Relaxed structures: PbGe

Films of PbGe with (110) faces were cut to different thicknesses. Each has the bulk's composition, and bare surfaces. The in-plane lattice was held at the bulk's, and all atoms relaxed.

The (110) surface of PbGe (F-43m), 6.8 Å film, relaxed in PBE (VASP):
6
Lattice="6.444 0 0 0 4.5566 0 0 0 17.5566" pbc="T T F"
Ge 6.322 2.278 6.129
Pb 1.342 0 6.945
Ge 3.449 0 8.778
Pb 5.387 2.278 8.778
Pb 1.342 0 10.611
Ge 6.322 2.278 11.428

The (110) surface of PbGe (F-43m), 6.8 Å film, relaxed in LDA (CP2K):
6
Lattice="6.169 0 0 0 4.3622 0 0 0 17.5566" pbc="T T F"
Ge 6.047 2.181 6.216
Pb 1.295 0 7.018
Ge 3.326 0 8.778
Pb 5.125 2.181 8.778
Pb 1.295 0 10.539
Ge 6.047 2.181 11.34

The (110) surface of PbGe (F-43m), 9.1 Å film, relaxed in PBE (VASP):
8
Lattice="6.444 0 0 0 4.5566 0 0 0 19.8348" pbc="T T F"
Ge 6.401 2.278 6.124
Pb 1.315 0 7.012
Pb 5.024 2.278 8.632
Ge 3.369 0 8.858
Ge 0.147 2.278 10.977
Pb 1.802 0 11.202
Pb 4.537 2.278 12.823
Ge 3.179 0 13.711

The (110) surface of PbGe (F-43m), 9.1 Å film, relaxed in LDA (CP2K):
8
Lattice="6.169 0 0 0 4.3622 0 0 0 19.8348" pbc="T T F"
Ge 6.097 2.181 6.272
Pb 1.252 0 7.126
Pb 4.83 2.181 8.716
Ge 3.244 0 8.871
Ge 0.159 2.181 10.964
Pb 1.745 0 11.119
Pb 4.336 2.181 12.709
Ge 3.013 0 13.563

The (110) surface of PbGe (F-43m), 11.4 Å film, relaxed in PBE (VASP):
10
Lattice="6.444 0 0 0 4.5566 0 0 0 22.1131" pbc="T T F"
Ge 6.331 2.278 6.154
Pb 1.286 0 6.976
Pb 5.029 2.278 8.68
Ge 3.375 0 8.776
Pb 1.718 0 11.057
Ge 0.07 2.278 11.057
Ge 3.375 0 13.338
Pb 5.029 2.278 13.433
Pb 1.286 0 15.137
Ge 6.331 2.278 15.959

The (110) surface of PbGe (F-43m), 11.4 Å film, relaxed in LDA (CP2K):
10
Lattice="6.169 0 0 0 4.3622 0 0 0 22.1131" pbc="T T F"
Ge 6.037 2.181 6.342
Pb 1.221 0 7.148
Pb 4.817 2.181 8.795
Ge 3.24 0 8.858
Pb 1.667 0 11.057
Ge 0.092 2.181 11.057
Ge 3.24 0 13.255
Pb 4.817 2.181 13.318
Pb 1.221 0 14.965
Ge 6.037 2.181 15.772

The (110) surface of PbGe (F-43m), 13.7 Å film, relaxed in PBE (VASP):
12
Lattice="6.444 0 0 0 4.5566 0 0 0 24.3914" pbc="T T F"
Ge 6.349 2.278 6.145
Pb 1.275 0 7.019
Pb 4.984 2.278 8.645
Ge 3.347 0 8.839
Ge 0.075 2.278 10.99
Pb 1.691 0 11.104
Pb 4.913 2.278 13.287
Ge 3.297 0 13.402
Ge 0.125 2.278 15.552
Pb 1.762 0 15.746
Pb 4.497 2.278 17.373
Ge 3.127 0 18.246

The (110) surface of PbGe (F-43m), 13.7 Å film, relaxed in LDA (CP2K):
12
Lattice="6.169 0 0 0 4.3622 0 0 0 24.3914" pbc="T T F"
Ge 6.042 2.181 6.384
Pb 1.205 0 7.23
Pb 4.777 2.181 8.82
Ge 3.21 0 8.958
Pb 1.64 0 11.141
Ge 0.09 2.181 11.052
Ge 3.175 0 13.339
Pb 4.725 2.181 13.251
Ge 0.126 2.181 15.434
Pb 1.693 0 15.572
Pb 4.289 2.181 17.161
Ge 2.958 0 18.007
